Relaxed structures: Cs2NaAlCl6

Biaxial strain was applied to Cs2NaAlCl6 in the (001) plane. Positive strain is tensile. The atoms and the rest of the lattice relaxed, so that the only stress is the imposed one.

Cs2NaAlCl6 (Fm-3m), relaxed in PBE+D3(BJ) (VASP):
{"group": "Fm-3m", "cell": {"a": 10.26}, "sites": [["Al", "4a", 0, 0, 0], ["Cl", "24e", 0, 0, 0.2288], ["Cs", "8c", 0.25, 0.25, 0.25], ["Na", "4b", 0, 0, 0.5]]}

Cs2NaAlCl6 (Fm-3m), -1% biaxial strain in the (001) plane, relaxed in PBEsol (Quantum ESPRESSO):
{"group": "I4/mmm", "cell": {"a": 7.146, "c": 10.273}, "sites": [["Al", "2a", 0, 0, 0], ["Cl", "4e", 0, 0, 0.2279], ["Cl", "8h", 0.2301, 0.2301, 0], ["Cs", "4d", 0, 0.5, 0.25], ["Na", "2b", 0, 0, 0.5]]}

Cs2NaAlCl6 (Fm-3m), -1% biaxial strain in the (001) plane, relaxed in PBE+D3(BJ) (VASP):
{"group": "I4/mmm", "cell": {"a": 7.181, "c": 10.332}, "sites": [["Al", "2a", 0, 0, 0], ["Cl", "4e", 0, 0, 0.2279], ["Cl", "8h", 0.2302, 0.2302, 0], ["Cs", "4d", 0, 0.5, 0.25], ["Na", "2b", 0, 0, 0.5]]}

Cs2NaAlCl6 (Fm-3m), -2% biaxial strain in the (001) plane, relaxed in PBEsol (Quantum ESPRESSO):
{"group": "I4/mmm", "cell": {"a": 7.074, "c": 10.344}, "sites": [["Al", "2a", 0, 0, 0], ["Cl", "4e", 0, 0, 0.227], ["Cl", "8h", 0.2314, 0.2314, 0], ["Cs", "4d", 0, 0.5, 0.25], ["Na", "2b", 0, 0, 0.5]]}

Cs2NaAlCl6 (Fm-3m), -2% biaxial strain in the (001) plane, relaxed in PBE+D3(BJ) (VASP):
{"group": "I4/mmm", "cell": {"a": 7.108, "c": 10.405}, "sites": [["Al", "2a", 0, 0, 0], ["Cl", "4e", 0, 0, 0.2271], ["Cl", "8h", 0.2314, 0.2314, 0], ["Cs", "4d", 0, 0.5, 0.25], ["Na", "2b", 0, 0, 0.5]]}

Cs2NaAlCl6 (Fm-3m), -3% biaxial strain in the (001) plane, relaxed in PBEsol (Quantum ESPRESSO):
{"group": "I4/mmm", "cell": {"a": 7.001, "c": 10.416}, "sites": [["Al", "2a", 0, 0, 0], ["Cl", "4e", 0, 0, 0.2262], ["Cl", "8h", 0.2326, 0.2326, 0], ["Cs", "4d", 0, 0.5, 0.25], ["Na", "2b", 0, 0, 0.5]]}

Cs2NaAlCl6 (Fm-3m), -3% biaxial strain in the (001) plane, relaxed in PBE+D3(BJ) (VASP):
{"group": "I4/mmm", "cell": {"a": 7.036, "c": 10.482}, "sites": [["Al", "2a", 0, 0, 0], ["Cl", "4e", 0, 0, 0.2262], ["Cl", "8h", 0.2326, 0.2326, 0], ["Cs", "4d", 0, 0.5, 0.25], ["Na", "2b", 0, 0, 0.5]]}

Cs2NaAlCl6 (Fm-3m), -3% biaxial strain in the (001) plane, other dimensions held, relaxed in PBEsol (Quantum ESPRESSO):
{"group": "I4/mmm", "cell": {"a": 7.001, "c": 10.208}, "sites": [["Al", "2a", 0, 0, 0], ["Cl", "4e", 0, 0, 0.2291], ["Cl", "8h", 0.2327, 0.2327, 0], ["Cs", "4d", 0, 0.5, 0.25], ["Na", "2b", 0, 0, 0.5]]}

Cs2NaAlCl6 (Fm-3m), -3% biaxial strain in the (001) plane, other dimensions held, relaxed in PBE+D3(BJ) (VASP):
{"group": "I4/mmm", "cell": {"a": 7.036, "c": 10.257}, "sites": [["Al", "2a", 0, 0, 0], ["Cl", "4e", 0, 0, 0.2293], ["Cl", "8h", 0.2326, 0.2326, 0], ["Cs", "4d", 0, 0.5, 0.25], ["Na", "2b", 0, 0, 0.5]]}
